Relaxed structures: FeCoB2

The amount of Al in FeCoB2 was varied, by putting it in place of one Fe atom in cells of 32 and 16 atoms. In each cell the atoms and the lattice relaxed.

FeCoB2 (Pmn21), spin-polarized, relaxed in PBEsol (Quantum ESPRESSO):
{"group": "Pmn2_1", "cell": {"a": 2.983, "b": 5.218, "c": 3.92}, "sites": [["B", "2a", 0, 0.2103, 0.6228], ["B", "2a", 0, 0.7213, 0.8773], ["Co", "2a", 0, 0.0753, 0.1252], ["Fe", "2a", 0, 0.5696, 0.3748]]}

Al substituting for Fe in FeCoB2 (Pmn21), 12.5% Al, spin-polarized, relaxed in PBEsol (Quantum ESPRESSO):
32
Lattice="0 5.1817 3.898 0 -5.2295 3.9623 6.0014 -0.0239 3.9302" pbc="T T T"
Co 0 0.382 0.52
Co 1.551 -0.398 2.449
B 0 0.983 2.462
B 3.023 -1.533 3.439
B 0 -1.414 3.351
Fe 1.393 2.227 3.377
Fe 1.387 -2.98 3.51
B 0 3.759 3.533
B 1.565 -1.093 4.361
B 4.473 -1.135 4.429
Co 0 0.319 4.429
Co 2.985 0.391 4.412
B 1.529 4.071 4.397
B 1.538 -3.827 5.438
Fe 3.027 -2.3 5.399
Al 0 -2.204 5.449
B 1.484 1.432 5.415
B 4.464 1.379 5.406
Fe 0 2.935 5.391
Fe 2.974 2.906 5.367
B 3.018 -4.088 6.434
Co 1.484 -0.447 6.385
Co 4.45 -0.422 6.379
B 0 1.057 6.381
B 2.984 1.117 6.402
Fe 4.608 2.204 7.307
Fe 4.614 -3.004 7.441
B 2.979 -1.556 7.369
B 4.437 -1.117 8.292
Co 3.016 0.367 8.342
B 4.518 1.409 9.346
Co 4.518 -0.471 10.315

Al substituting for Fe in FeCoB2 (Pmn21), 25% Al, spin-polarized, relaxed in PBEsol (Quantum ESPRESSO):
16
Lattice="-2.9874 0.0343 -3.9363 2.9874 0.0343 -3.9363 0 -5.2941 0.046" pbc="T T T"
Co 0 -4.872 -7.338
Al 0 -2.189 -6.34
B 0 -4.165 -5.356
Co -1.457 -0.378 -5.44
Co 1.457 -0.378 -5.44
Fe -1.546 -2.933 -4.386
Fe 1.546 -2.933 -4.386
B 0 -1.445 -4.302
B -1.467 -1.046 -3.485
B 1.467 -1.046 -3.485
Co 0 -4.839 -3.408
Fe 0 -2.299 -2.459
B -1.465 -3.84 -2.392
B 1.465 -3.84 -2.392
B 0 -4.149 -1.424
B 0 -1.452 -0.582
